Cubic V3Ni20B6 from first principles

The starting structure is Materials Project mp-1192799.

VASP relaxed the atoms and the lattice in PBE, with PBE PAW potentials (B, V_pv, Ni_pv), a 520 eV cutoff, Gaussian smearing of 0.1 eV and 5×5×5 k-points along the computed cell's own vectors. The spins are collinear and spin–orbit coupling is left out, so no moment has an orbital part. An atom's moment is the part within a sphere round it, so the atoms' moments needn't add up to the cell's.

Computing times, on virtual CPUs of a shared Intel Xeon server
Method | k-points | Work | Runs | Total CPU time
PBE (VASP) | 5×5×5 | 1 cell of 29 atoms, relaxed | 2 | 98 min
A total includes any relaxation, mostly from another method's geometry, and further runs for band edges, spin states, other properties or references, whose cells and meshes can differ.

The PBE formation energy is against the pure elements, each relaxed by the same method, and has no fitted corrections. In a test on known compounds, such values lay typically 0.05 eV per atom from measured enthalpies, and over 0.18 in one case of ten. It doesn't show whether the crystal is stable against other compounds.

Property | Method and value
Net spin moment of the 29-atom cell | PBE gives 0.00 μB
Formation energy | PBE gives −0.312 eV/atom
Volume | PBE gives 9.83 Å³ per atom

In PBE the state given has no atom with a moment of 0.1 μB or more, and no gap or one of under 0.1 eV. Its spins started with sizes of 2.5 μB on V and 1.5 μB on Ni. The crystal was relaxed from a start with parallel spins. No antiparallel start was tried, and one might keep its moments. The relaxation kept the symmetry of the atoms and their starting spins. Any distortions of under 0.02 Å were then averaged out.

The crystal is cubic (Fm-3m). Its 29-atom cell in POSCAR format:
V3Ni20B6
1.0
0 5.224 5.224
5.224 0 5.224
5.224 5.224 0
B V Ni
6 3 20
Direct
0.7313 0.7313 0.2687
0.2687 0.7313 0.2687
0.7313 0.2687 0.2687
0.2687 0.2687 0.7313
0.7313 0.2687 0.7313
0.2687 0.7313 0.7313
0 0 0
0.75 0.75 0.75
0.25 0.25 0.25
0.6183 0.6183 0.1451
0.6183 0.1451 0.6183
0.1451 0.6183 0.6183
0.6183 0.6183 0.6183
0.3817 0.3817 0.8549
0.3817 0.8549 0.3817
0.8549 0.3817 0.3817
0.3817 0.3817 0.3817
0 0 0.3401
0.6599 0 0.3401
0 0.6599 0.3401
0.6599 0.3401 0
0 0.3401 0
0 0.3401 0.6599
0.3401 0.6599 0
0.3401 0 0.6599
0.3401 0 0
0 0 0.6599
0 0.6599 0
0.6599 0 0

Spin moments in μB, in the same order of atoms:
PBE: 0.00 0.00 0.00 0.00 0.00 0.00 0.00 0.00 0.00 0.00 0.00 0.00 0.00 0.00 0.00 0.00 0.00 0.00 0.00 0.00 0.00 0.00 0.00 0.00 0.00 0.00 0.00 0.00 0.00